Monoclinic InB5AsSb5 from first principles

This crystal was modelled from Ga6AsSb5 (Cm; itself made from GaSb by substitution) by replacing 16.7% of the Ga by In in an ordered pattern, then replacing Ga by B.

How was it computed?
Structure relaxed by r2SCAN in the program VASP. Relaxed separately: PBE (VASP) and the machine-learned potential PET-OMAD-S.

Computing times, on virtual CPUs of a shared server
Method | k-points | One run
r2SCAN (VASP) | 9×5×9 | not given
r2SCAN (GPAW) | 9×5×9 | 28 min on 8 CPUs
PBE (VASP) | 9×5×9 | not given
PET-OMAD-S | n/a | under 1 s on 1 CPU
One run is the wall time to compute the 12-atom cell from scratch, at fixed geometry with those k-points, plus any analysis of its bands, orbitals and charges, which differs between methods.

The density of states is a broadened average over interpolated bands, and can be 20% or more from the value at the Fermi level itself.

Where are the atoms?
data_InB5AsSb5
_symmetry_space_group_name_H-M 'Cm'
_symmetry_Int_Tables_number 8
_cell_length_a 16.728
_cell_length_b 3.733
_cell_length_c 7.773
_cell_angle_alpha 90
_cell_angle_beta 103.42
_cell_angle_gamma 90
loop_
_atom_site_label
_atom_site_fract_x
_atom_site_fract_y
_atom_site_fract_z
In1 0.9943 0 0.0019
B1 0.327 0 0.6344
B2 0.6771 0 0.3518
B3 0.9998 0 0.4963
B4 0.3188 0 0.1915
B5 0.6741 0 0.8211
As1 0.2469 0 0.3855
Sb1 0.9073 0 0.6684
Sb2 0.614 0 0.0572
Sb3 0.9007 0 0.237
Sb4 0.2562 0 0.8664
Sb5 0.5839 0 0.5387

What does the calculation predict?
Property | r2SCAN | PBE | PET-OMAD-S
Formation energy (eV/atom) | 0.365 | 0.423 | 0.387
Volume per atom (Å³) | 19.67 | 19.97 | 19.21
Bulk modulus (GPa) | n/a | n/a | 88
Density of states within 0.4 eV of E_F (states/eV per atom) | 0.10 | 0.11 | n/a

It has no band gap in r2SCAN.

What is known of its stability?
At 0 K, PET-OMAD-S finds no imaginary vibration in a supercell of 24 atoms. In r2SCAN it is unstable against its elements.